Relaxed structures: Si

In pure Si, every Si atom was replaced by C, Ge or Sn. Each began in the structure of Si, and the atoms and the lattice relaxed within its symmetry.

Si (Ia-3), relaxed in LAK (VASP):
{"group": "Ia-3", "cell": {"a": 6.685}, "sites": [["Si", "16c", 0.1505, 0.1505, 0.1505]]}

C (Ia-3), relaxed in r2SCAN (VASP):
{"group": "Ia-3", "cell": {"a": 4.473}, "sites": [["C", "16c", 0.1564, 0.1564, 0.1564]]}

C (Ia-3), relaxed in WC (GPAW):
{"group": "Ia-3", "cell": {"a": 4.453}, "sites": [["C", "16c", 0.1558, 0.1558, 0.1558]]}

C (Ia-3), relaxed in LAK (VASP):
{"group": "Ia-3", "cell": {"a": 4.49}, "sites": [["C", "16c", 0.1567, 0.1567, 0.1567]]}

Ge (Ia-3), relaxed in r2SCAN (VASP):
{"group": "Ia-3", "cell": {"a": 6.967}, "sites": [["Ge", "16c", 0.1493, 0.1493, 0.1493]]}

Ge (Ia-3), relaxed in WC (GPAW):
{"group": "Ia-3", "cell": {"a": 6.955}, "sites": [["Ge", "16c", 0.1478, 0.1478, 0.1478]]}

Ge (Ia-3), relaxed in LAK (VASP):
{"group": "Ia-3", "cell": {"a": 7.12}, "sites": [["Ge", "16c", 0.1506, 0.1506, 0.1506]]}

Sn (Ia-3), relaxed in WC (GPAW):
{"group": "Ia-3", "cell": {"a": 7.934}, "sites": [["Sn", "16c", 0.1463, 0.1463, 0.1463]]}
